Relaxed structures: GaAlP2

One point defect at a time was put into GaAlP2: P vacancy; P interstitial. The perfect cell has 32 atoms. Its lattice was held, and the atoms relaxed.

A neutral P vacancy in GaAlP2 (P-4m2), 32-atom cell, spin-polarized, relaxed in PBEsol (VASP):
{"group": "Fmm2", "cell": {"a": 15.433, "b": 15.433, "c": 10.903}, "sites": [["Al", "8c", 0, 0.1137, 0.1103], ["Al", "8c", 0, 0.1262, 0.6275], ["Al", "16e", 0.2481, 0.1242, 0.6263], ["Ga", "8d", 0.1184, 0, 0.8949], ["Ga", "8d", 0.124, 0, 0.3727], ["Ga", "16e", 0.1239, 0.2491, 0.372], ["P", "4a", 0, 0, 0.5003], ["P", "8b", 0.25, 0.25, 0.4987], ["P", "8c", 0, 0.247, 0.999], ["P", "8d", 0.2471, 0, 0.5005], ["P", "16e", 0.1228, 0.1229, 0.2441], ["P", "16e", 0.1235, 0.1224, 0.7558]]}

A neutral P interstitial in GaAlP2 (P-4m2), 32-atom cell, spin-polarized, relaxed in PBEsol (VASP):
33
Lattice="7.7166 0 5.4516 0 7.7166 5.4516 -7.7166 0 5.4516" pbc="T T T"
P -0.042 1.919 1.402
Ga -1.951 1.905 2.751
P 1.929 0.124 4.027
P -1.929 0 4.099
P 5.787 0 4.099
P 1.929 3.858 4.097
Al -3.869 0.031 5.411
Al -0.023 3.858 5.415
Al -3.808 3.858 5.523
P -0.048 1.907 6.747
P 3.906 1.907 6.747
P -0.048 5.809 6.747
P -3.816 1.919 6.854
P -3.817 5.798 6.854
Ga 1.929 1.679 7.937
Ga 1.929 6.038 7.936
Ga -5.787 2.011 8.149
Ga -5.787 5.706 8.149
Ga -1.908 1.905 8.202
Ga -1.908 5.811 8.202
Ga 5.766 5.811 8.202
P -1.887 3.858 9.518
P 5.745 3.858 9.518
P -5.787 7.593 9.479
P 1.929 2.787 9.932
P 1.929 4.932 9.932
Al 0.011 0.031 10.862
Al -3.835 3.858 10.866
Al 0.011 7.685 10.862
Al 3.847 7.685 10.862
Al -0.05 3.858 10.975
P -3.81 5.809 12.199
P -0.042 5.798 12.305
